Relaxed structures: Ga2Al2As3Sb

One point defect at a time was put into Ga2Al2As3Sb: Al vacancy (next to 1 As and 3 Sb); Al-on-Ga antisite (next to 4 As); As vacancy (site 3 of 3). The perfect cell has 32 atoms. Its lattice was held, and the atoms relaxed.

A neutral Al vacancy (next to 1 As and 3 Sb) in Ga2Al2As3Sb (R3m), 32-atom cell, spin-polarized, relaxed in PBE (GPAW):
{"group": "R3m", "cell": {"a": 8.311, "c": 40.694}, "sites": [["Al", "3a", 0, 0, 0.501], ["Al", "9b", 0.008, 0.504, 0.997], ["Al", "9b", 0.1668, 0.3337, 0.8348], ["As", "3a", 0, 0, 0.1873], ["As", "3a", 0, 0, 0.4386], ["As", "3a", 0, 0, 0.9398], ["As", "9b", 0.167, 0.334, 0.5207], ["As", "9b", 0.1671, 0.3342, 0.7733], ["As", "9b", 0.1671, 0.3342, 0.2691], ["Ga", "3a", 0, 0, 0.2493], ["Ga", "3a", 0, 0, 0.7537], ["Ga", "9b", 0.0021, 0.501, 0.7519], ["Ga", "9b", 0.1703, 0.3406, 0.5833], ["Sb", "3a", 0, 0, 0.6876], ["Sb", "9b", 0.0466, 0.5233, 0.6855]]}

A neutral Al-on-Ga antisite (next to 4 As) in Ga2Al2As3Sb (R3m), 32-atom cell, relaxed in PBE (GPAW):
{"group": "R3m", "cell": {"a": 8.311, "c": 40.694}, "sites": [["Al", "3a", 0, 0, 0.2486], ["Al", "3a", 0, 0, 0.5013], ["Al", "3a", 0, 0, 0.9961], ["Al", "9b", 0.1667, 0.3335, 0.3293], ["Al", "9b", 0.1668, 0.3336, 0.8347], ["As", "3a", 0, 0, 0.1874], ["As", "3a", 0, 0, 0.4402], ["As", "3a", 0, 0, 0.9351], ["As", "9b", 0, 0.5, 0.187], ["As", "9b", 0.0015, 0.5008, 0.935], ["As", "9b", 0.1667, 0.3334, 0.7736], ["Ga", "3a", 0, 0, 0.7538], ["Ga", "9b", 0.0001, 0.5, 0.2486], ["Ga", "9b", 0.1667, 0.3334, 0.0871], ["Sb", "3a", 0, 0, 0.688], ["Sb", "9b", 0.1668, 0.3335, 0.0213]]}

A neutral As vacancy (site 3 of 3) in Ga2Al2As3Sb (R3m), 32-atom cell, relaxed in PBE (GPAW):
31
Lattice="4.1556 7.1978 0 -4.1556 7.1978 0 -4.1556 -2.3993 13.5645" pbc="T T T"
Sb 2.071 8.441 0.757
Sb -2.084 8.426 0.866
Sb 0.025 4.814 1.069
Sb -0.039 12.013 1.068
Ga -2.084 1.749 3.358
Ga -2.084 8.312 3.555
Ga -4.469 5.012 3.916
Ga 0.3 5.012 3.918
As -2.085 5.935 4.339
As 0.057 2.443 4.362
As -0.07 9.641 4.361
Al -2.085 12.991 6.473
Al -2.085 5.989 6.804
Al -4.199 9.486 6.835
Al 0.028 9.486 6.835
As -4.242 7.074 7.532
As 0.072 7.075 7.532
As -2.085 10.685 7.53
As -2.085 3.564 7.586
Ga -2.085 3.562 10.084
Ga -4.194 7.15 10.071
Ga 0.024 7.15 10.071
Ga -2.085 10.776 10.05
As -2.085 1.179 10.931
As -4.165 4.758 10.912
As -0.004 4.758 10.912
As -2.085 8.378 10.876
Al -6.24 1.322 13.409
Al -2.084 1.264 13.419
Al -4.193 4.739 13.403
Al -4.131 11.938 13.402
